Relaxed structures: ScSbSe3

Biaxial strain was applied to a sheet of ScSbSe3 in its plane. Positive strain is tensile. Only the atoms relaxed in the strained cells.

A sheet of ScSbSe3, relaxed in r2SCAN (VASP):
5
Lattice="3.9672 0 0 -1.9836 3.4357 0 0 0 19.6468" pbc="T T F"
Se 1.984 1.145 6.563
Sb 0 2.29 8.108
Se 0 0 10.072
Sc 1.984 1.145 11.814
Se 0 2.29 13.091

A sheet of ScSbSe3, relaxed in LAK (VASP):
5
Lattice="4.031 0 0 -2.0155 3.491 0 0 0 19.6468" pbc="T T F"
Se 2.016 1.164 6.521
Sb 0 2.327 8.067
Se 0 0 10.095
Sc 2.016 1.164 11.853
Se 0 2.327 13.113

A sheet of ScSbSe3, relaxed in LDA (CP2K):
5
Lattice="3.8881 0 0 -1.944 3.3672 0 0 0 19.6468" pbc="T T F"
Se 1.944 1.122 6.579
Sb 0 2.245 8.141
Se 0 0 10.089
Sc 1.944 1.122 11.78
Se 0 2.245 13.058

A sheet of ScSbSe3, -0.8% biaxial strain in its plane, relaxed in r2SCAN (VASP):
5
Lattice="3.9354 0 0 -1.9677 3.4082 0 0 0 19.6468" pbc="T T F"
Se 1.968 1.136 6.537
Sb 0 2.272 8.099
Se 0 0 10.072
Sc 1.968 1.136 11.822
Se 0 2.272 13.118

A sheet of ScSbSe3, -0.8% biaxial strain in its plane, relaxed in PBEsol (GPAW):
5
Lattice="3.8831 0 0 -1.9415 3.3628 0 0 0 19.6468" pbc="T T F"
Se 1.942 1.121 6.546
Sb 0 2.242 8.12
Se 0 0 10.077
Sc 1.942 1.121 11.8
Se 0 2.242 13.106

A sheet of ScSbSe3, -0.8% biaxial strain in its plane, relaxed in LAK (VASP):
5
Lattice="3.9988 0 0 -1.9994 3.4631 0 0 0 19.6468" pbc="T T F"
Se 1.999 1.154 6.499
Sb 0 2.309 8.06
Se 0 0 10.095
Sc 1.999 1.154 11.857
Se 0 2.309 13.138

A sheet of ScSbSe3, +0.8% biaxial strain in its plane, relaxed in r2SCAN (VASP):
5
Lattice="3.9989 0 0 -1.9994 3.4631 0 0 0 19.6468" pbc="T T F"
Se 1.999 1.154 6.588
Sb 0 2.309 8.118
Se 0 0 10.072
Sc 1.999 1.154 11.806
Se 0 2.309 13.064

A sheet of ScSbSe3, +0.8% biaxial strain in its plane, relaxed in PBEsol (GPAW):
5
Lattice="3.9457 0 0 -1.9728 3.4171 0 0 0 19.6468" pbc="T T F"
Se 1.973 1.139 6.599
Sb 0 2.278 8.141
Se 0 0 10.076
Sc 1.973 1.139 11.782
Se 0 2.278 13.05

A sheet of ScSbSe3, +0.8% biaxial strain in its plane, relaxed in LAK (VASP):
5
Lattice="4.0633 0 0 -2.0317 3.519 0 0 0 19.6468" pbc="T T F"
Se 2.032 1.173 6.545
Sb 0 2.346 8.075
Se 0 0 10.095
Sc 2.032 1.173 11.845
Se 0 2.346 13.087

A sheet of ScSbSe3, +1.6% biaxial strain in its plane, relaxed in r2SCAN (VASP):
5
Lattice="4.0306 0 0 -2.0153 3.4906 0 0 0 19.6468" pbc="T T F"
Se 2.015 1.164 6.613
Sb 0 2.327 8.128
Se 0 0 10.071
Sc 2.015 1.164 11.798
Se 0 2.327 13.037

A sheet of ScSbSe3, +1.6% biaxial strain in its plane, relaxed in PBEsol (GPAW):
5
Lattice="3.977 0 0 -1.9885 3.4442 0 0 0 19.6468" pbc="T T F"
Se 1.989 1.148 6.626
Sb 0 2.296 8.152
Se 0 0 10.076
Sc 1.989 1.148 11.773
Se 0 2.296 13.021

A sheet of ScSbSe3, +1.6% biaxial strain in its plane, relaxed in LAK (VASP):
5
Lattice="4.0956 0 0 -2.0478 3.5469 0 0 0 19.6468" pbc="T T F"
Se 2.048 1.182 6.566
Sb 0 2.365 8.082
Se 0 0 10.095
Sc 2.048 1.182 11.841
Se 0 2.365 13.064

A sheet of ScSbSe3, +1.6% biaxial strain in its plane, relaxed in LDA (CP2K):
5
Lattice="3.9507 0 0 -1.9754 3.4214 0 0 0 19.6468" pbc="T T F"
Se 1.975 1.14 6.63
Sb 0 2.281 8.162
Se 0 0 10.09
Sc 1.975 1.14 11.763
Se 0 2.281 13.003
